Relaxed structures: PbO2

The amount of Fe in PbO2 was varied, by putting it in place of one Pb atom in cells of 48, 24 and 12 atoms. In each cell the atoms and the lattice relaxed.

PbO2 (Pbcn), relaxed in WC (GPAW):
{"group": "Pbcn", "cell": {"a": 5.051, "b": 5.925, "c": 5.47}, "sites": [["O", "8d", 0.2345, 0.0922, 0.07], ["Pb", "4c", 0, 0.1809, 0.75]]}

PbO2 (Pbcn), relaxed in PBE0 (our DFT code):
{"group": "Pbcn", "cell": {"a": 4.984, "b": 5.96, "c": 5.427}, "sites": [["O", "8d", 0.2308, 0.1006, 0.0738], ["Pb", "4c", 0, 0.1753, 0.75]]}

Fe substituting for Pb in PbO2 (Pbcn), 6.25% Fe, spin-polarized, relaxed in r2SCAN (our DFT code):
{"group": "C2", "cell": {"a": 14.69, "b": 11.869, "c": 10.026, "beta": 132.27}, "sites": [["Fe", "2b", 0, 0.5469, 0.5], ["O", "4c", 0.0679, 0.4456, 0.4565], ["O", "4c", 0.0789, 0.6679, 0.4704], ["O", "4c", 0.0872, 0.1728, 0.4737], ["O", "4c", 0.0884, 0.4198, 0.9528], ["O", "4c", 0.0886, 0.9238, 0.9548], ["O", "4c", 0.0888, 0.6691, 0.9694], ["O", "4c", 0.0946, 0.9194, 0.4599], ["O", "4c", 0.0969, 0.1716, 0.982], ["O", "4c", 0.1418, 0.573, 0.7429], ["O", "4c", 0.1573, 0.3274, 0.3043], ["O", "4c", 0.1591, 0.5748, 0.2784], ["O", "4c", 0.1609, 0.0756, 0.7808], ["O", "4c", 0.1622, 0.0802, 0.28], ["O", "4c", 0.1635, 0.8268, 0.2957], ["O", "4c", 0.1637, 0.8289, 0.7978], ["O", "4c", 0.1672, 0.3247, 0.7995], ["Pb", "2a", 0, 0.0377, 0], ["Pb", "2a", 0, 0.5324, 0], ["Pb", "2b", 0, 0.0294, 0.5], ["Pb", "4c", 0.0011, 0.7847, 0.7495], ["Pb", "4c", 0.0076, 0.2808, 0.7528], ["Pb", "4c", 0.2427, 0.465, 0.5029], ["Pb", "4c", 0.2446, 0.7172, 0.7392], ["Pb", "4c", 0.2452, 0.4687, 0.9879], ["Pb", "4c", 0.248, 0.7088, 0.2484]]}

Fe substituting for Pb in PbO2 (Pbcn), 6.25% Fe, spin-polarized, relaxed in PBEsol (our DFT code):
{"group": "C2", "cell": {"a": 14.692, "b": 11.836, "c": 10.053, "beta": 132.33}, "sites": [["Fe", "2b", 0, 0.5475, 0.5], ["O", "4c", 0.0673, 0.4449, 0.4561], ["O", "4c", 0.0795, 0.6662, 0.4709], ["O", "4c", 0.0885, 0.1707, 0.4741], ["O", "4c", 0.0891, 0.9218, 0.9564], ["O", "4c", 0.0906, 0.6662, 0.969], ["O", "4c", 0.0908, 0.4172, 0.9568], ["O", "4c", 0.0972, 0.9171, 0.4637], ["O", "4c", 0.0989, 0.1697, 0.9822], ["O", "4c", 0.1403, 0.5744, 0.7409], ["O", "4c", 0.1555, 0.3292, 0.3015], ["O", "4c", 0.1571, 0.5768, 0.278], ["O", "4c", 0.1586, 0.0776, 0.7799], ["O", "4c", 0.1609, 0.0823, 0.2796], ["O", "4c", 0.1621, 0.8315, 0.7955], ["O", "4c", 0.1625, 0.8284, 0.2934], ["O", "4c", 0.1665, 0.3268, 0.7969], ["Pb", "2a", 0, 0.0371, 0], ["Pb", "2a", 0, 0.5306, 0], ["Pb", "2b", 0, 0.0276, 0.5], ["Pb", "4c", 0.0007, 0.7836, 0.7493], ["Pb", "4c", 0.008, 0.2797, 0.7523], ["Pb", "4c", 0.2419, 0.466, 0.503], ["Pb", "4c", 0.2446, 0.7191, 0.7392], ["Pb", "4c", 0.2454, 0.4704, 0.9876], ["Pb", "4c", 0.2478, 0.709, 0.248]]}

Fe substituting for Pb in PbO2 (Pbcn), 6.25% Fe, spin-polarized, relaxed in r2SCAN+rVV10 (our DFT code):
{"group": "C2", "cell": {"a": 14.644, "b": 11.776, "c": 10.018, "beta": 132.38}, "sites": [["Fe", "2b", 0, 0.5464, 0.5], ["O", "4c", 0.0681, 0.4441, 0.4561], ["O", "4c", 0.0795, 0.6671, 0.4709], ["O", "4c", 0.088, 0.1715, 0.4744], ["O", "4c", 0.0889, 0.9223, 0.9557], ["O", "4c", 0.0899, 0.667, 0.9692], ["O", "4c", 0.0903, 0.4177, 0.9562], ["O", "4c", 0.0963, 0.9179, 0.4621], ["O", "4c", 0.0982, 0.1701, 0.9821], ["O", "4c", 0.1417, 0.5734, 0.7424], ["O", "4c", 0.1563, 0.3287, 0.3029], ["O", "4c", 0.1578, 0.5766, 0.278], ["O", "4c", 0.1596, 0.0767, 0.7801], ["O", "4c", 0.161, 0.0823, 0.2798], ["O", "4c", 0.1622, 0.8305, 0.7959], ["O", "4c", 0.163, 0.8284, 0.2943], ["O", "4c", 0.1671, 0.3259, 0.7991], ["Pb", "2a", 0, 0.0367, 0], ["Pb", "2a", 0, 0.5304, 0], ["Pb", "2b", 0, 0.0275, 0.5], ["Pb", "4c", 0.0006, 0.7834, 0.7496], ["Pb", "4c", 0.0077, 0.2796, 0.7522], ["Pb", "4c", 0.2423, 0.4666, 0.5029], ["Pb", "4c", 0.245, 0.7194, 0.7395], ["Pb", "4c", 0.2455, 0.4703, 0.988], ["Pb", "4c", 0.2478, 0.7098, 0.248]]}

Fe substituting for Pb in PbO2 (Pbcn), 12.5% Fe, spin-polarized, relaxed in PBEsol (our DFT code) (doubtful):
24
Lattice="-5.0682 0 -5.4708 4.8911 0 -5.309 4.9796 -5.8609 0.0809" pbc="T T T"
Pb 2.335 -4.08 -9.392
Pb -0.14 -1.03 -9.292
O 3.518 -2.354 -8.491
O 3.824 -5.214 -8.174
O 1.173 -3.39 -7.697
O 0.973 -0.452 -7.541
O 5.988 -3.691 -7.429
Fe 4.869 -4.894 -6.656
Pb 2.476 -1.832 -6.721
O 3.75 -3.691 -5.884
O -1.194 -0.452 -5.934
O -1.395 -3.39 -5.778
O 3.673 -0.476 -5.552
O 5.914 -5.214 -5.139
O 1.136 -5.376 -5.047
O 1.325 -2.443 -4.995
O 6.22 -2.354 -4.822
Pb -0.082 -1.03 -4.182
Pb 2.423 -4.058 -4.002
O 3.711 -5.376 -2.957
O 3.521 -2.443 -3.009
O 1.174 -0.476 -2.452
Pb 4.957 -4.782 -1.267
Pb 2.371 -1.832 -1.283

Fe substituting for Pb in PbO2 (Pbcn), 12.5% Fe, spin-polarized, relaxed in r2SCAN+rVV10 (our DFT code):
24
Lattice="-5.05 0 -5.52 4.8349 0 -5.3213 4.9424 -5.8086 0.0993" pbc="T T T"
Pb 2.283 -4.039 -9.436
Pb -0.192 -1.004 -9.372
O 3.448 -2.322 -8.544
O 3.672 -5.204 -8.348
O 1.132 -3.371 -7.73
O 0.933 -0.451 -7.597
Pb 2.413 -1.826 -6.766
Fe 4.808 -4.823 -6.676
O -1.202 -0.451 -5.954
O 3.666 -3.621 -5.896
O -1.401 -3.371 -5.821
O 3.666 -0.534 -5.65
O 1.105 -5.3 -5.062
O 5.944 -5.204 -5.005
O 1.297 -2.407 -5.017
O 6.168 -2.322 -4.809
Pb -0.077 -1.004 -4.18
Pb 2.391 -4.005 -4.016
O 3.676 -5.3 -2.97
O 3.484 -2.407 -3.015
O 1.115 -0.534 -2.382
O 1.115 -3.621 -2.135
Pb 4.916 -4.757 -1.256
Pb 2.368 -1.826 -1.266

Fe substituting for Pb in PbO2 (Pbcn), 12.5% Fe, spin-polarized, relaxed in HSE06 (our DFT code):
24
Lattice="-5.0016 0 -5.5332 4.792 0 -5.3379 4.8968 -5.8254 0.0977" pbc="T T T"
Pb 2.265 -4.009 -9.463
Pb -0.194 -0.967 -9.416
O 3.407 -2.286 -8.578
O 3.614 -5.221 -8.435
O 1.141 -3.428 -7.729
O 0.921 -0.485 -7.613
Pb 2.383 -1.873 -6.781
Fe 4.766 -4.858 -6.697
O -1.183 -0.485 -5.976
O 3.606 -3.647 -5.909
O -1.403 -3.428 -5.86
O 3.656 -0.585 -5.718
O 1.074 -5.259 -5.047
O 5.917 -5.221 -4.959
O 1.288 -2.376 -5.016
O 6.125 -2.286 -4.815
Pb -0.068 -0.967 -4.173
Pb 2.37 -3.974 -4.028
O 3.665 -5.259 -3.009
O 3.452 -2.376 -3.039
O 1.083 -0.585 -2.338
O 1.134 -3.647 -2.147
Pb 4.871 -4.809 -1.261
Pb 2.357 -1.873 -1.275

Fe substituting for Pb in PbO2 (Pbcn), 25% Fe, spin-polarized, relaxed in r2SCAN (our DFT code):
12
Lattice="-4.9139 0 -0.2043 -0.2257 0 -5.2606 0 -5.7869 0" pbc="T T T"
O -4.095 -5.167 -5.314
O -3.725 -2.335 -4.935
Pb -2.626 -4.093 -4.048
Pb -0.169 -0.948 -3.945
O -1.527 -2.335 -3.161
O -1.158 -5.167 -2.781
O -3.88 -0.425 -2.424
O -3.882 -3.596 -2.282
Pb -2.513 -1.79 -1.417
Fe -0.056 -4.845 -1.315
O -1.145 -3.596 -0.553
O -1.146 -0.425 -0.411

Fe substituting for Pb in PbO2 (Pbcn), 25% Fe, spin-polarized, relaxed in PBEsol (our DFT code):
12
Lattice="-4.9659 0 -0.2406 -0.2663 0 -5.277 0 -5.7389 0" pbc="T T T"
O -4.18 -5.146 -5.412
O -3.789 -2.343 -4.985
Pb -2.683 -4.105 -4.078
Pb -0.2 -0.965 -3.958
O -1.576 -2.343 -3.171
O -1.185 -5.146 -2.744
O -3.942 -0.397 -2.487
O -3.981 -3.549 -2.314
Pb -2.549 -1.708 -1.44
Fe -0.067 -4.783 -1.319
O -1.118 -3.549 -0.565
O -1.157 -0.397 -0.392

Fe substituting for Pb in PbO2 (Pbcn), 25% Fe, spin-polarized, relaxed in WC (GPAW):
12
Lattice="-4.9333 0 -0.213 -0.2353 0 -5.2782 0 -5.7459 0" pbc="T T T"
O -4.114 -5.147 -5.358
O -3.746 -2.339 -4.962
Pb -2.643 -4.085 -4.065
Pb -0.176 -0.96 -3.959
O -1.54 -2.339 -3.168
O -1.173 -5.147 -2.773
O -3.898 -0.407 -2.452
O -3.916 -3.545 -2.298
Pb -2.525 -1.756 -1.426
Fe -0.059 -4.797 -1.32
O -1.135 -3.545 -0.554
O -1.153 -0.407 -0.4

Fe substituting for Pb in PbO2 (Pbcn), 25% Fe, spin-polarized, relaxed in r2SCAN+rVV10 (our DFT code):
12
Lattice="-4.9044 0 -0.2056 -0.2276 0 -5.2381 0 -5.7421 0" pbc="T T T"
O -4.084 -5.132 -5.298
O -3.721 -2.329 -4.915
Pb -2.623 -4.078 -4.031
Pb -0.171 -0.953 -3.929
O -1.525 -2.329 -3.147
O -1.162 -5.132 -2.765
O -3.865 -0.413 -2.426
O -3.877 -3.55 -2.282
Pb -2.509 -1.775 -1.412
Fe -0.057 -4.799 -1.31
O -1.141 -3.55 -0.542
O -1.153 -0.413 -0.399
